Relaxed structures: Na3BP2

In Na3BP2, one P atom in 8 (site 2 of 2) was replaced by Si, Ge or Se. All runs used one cell of 24 atoms, in which the atoms and the lattice relaxed.

Na3BP2 (P21/c), relaxed in PBE (Quantum ESPRESSO):
{"group": "P2_1/c", "cell": {"a": 6.968, "b": 9.365, "c": 9.183, "beta": 110.95}, "sites": [["B", "4e", 0.2251, 0.6712, 0.1821], ["Na", "4e", 0.2196, 0.5244, 0.8898], ["Na", "4e", 0.2421, 0.5682, 0.4763], ["Na", "4e", 0.2653, 0.2169, 0.6821], ["P", "4e", 0.0012, 0.2224, 0.864], ["P", "4e", 0.4447, 0.5582, 0.2311]]}

Ge substituting for P (site 2 of 2) in Na3BP2 (P21/c), 1 in 8, relaxed in PBE (Quantum ESPRESSO):
24
Lattice="-7.0655 -0.0208 -0.1522 3.1094 0.0074 -8.4013 -0.0286 -9.4983 -0.0023" pbc="T T T"
Na 1.316 -0.755 -8.263
Na 1.236 -4.441 -7.465
P -4.364 -7.242 -7.442
B -2.92 -6.284 -6.98
Na -2.682 -2.706 -6.936
P -1.542 -5.269 -6.513
P -0.98 -0.56 -6.282
Na 0.096 -7.492 -5.914
B 0.415 -1.56 -5.803
P 1.875 -2.47 -5.336
Na -3.734 -9.167 -5.243
Na -3.651 -5.362 -4.416
Na -0.161 -4.173 -3.997
Na -0.275 -0.35 -3.326
Ge 1.133 -6.99 -3.14
B -4.334 -7.995 -2.755
Na -4.179 -2.049 -2.784
P -2.982 -9.043 -2.264
P -2.428 -4.137 -1.981
Na -1.446 -6.781 -1.608
B -1.018 -3.14 -1.541
P -6.63 -2.229 -1.259
Na -5.172 -5.007 -1.051
Na -5.391 -8.939 -0.372

Se substituting for P (site 2 of 2) in Na3BP2 (P21/c), 1 in 8, relaxed in PBE (Quantum ESPRESSO):
24
Lattice="-6.8138 -0.0582 0.0586 3.2532 0.1297 -8.6305 -0.0813 -9.7237 0.1122" pbc="T T T"
Na 1.49 -0.632 -8.425
Na 1.448 -4.573 -7.606
P -4.043 -7.504 -7.299
B -2.663 -6.422 -6.965
Na -2.296 -2.635 -6.977
P -1.335 -5.283 -6.595
P -0.642 -0.444 -6.211
Na 0.254 -7.506 -5.901
B 0.711 -1.545 -5.835
P -4.718 -2.658 -5.407
Na -3.493 -9.462 -5.088
Na -3.431 -5.34 -4.485
Na -0.167 -3.951 -4.106
Na -0.152 -0.256 -3.275
Se -5.613 -6.828 -3.142
Na -3.928 -2.12 -2.646
B -4.61 -8.378 -2.516
P -3.066 -9.177 -2.119
P -2.282 -4.363 -1.918
Na -1.258 -7.014 -1.507
B -0.939 -3.272 -1.485
P -6.367 -2.27 -1.07
Na -4.987 -5.017 -0.844
Na -5.243 -9.292 0.023
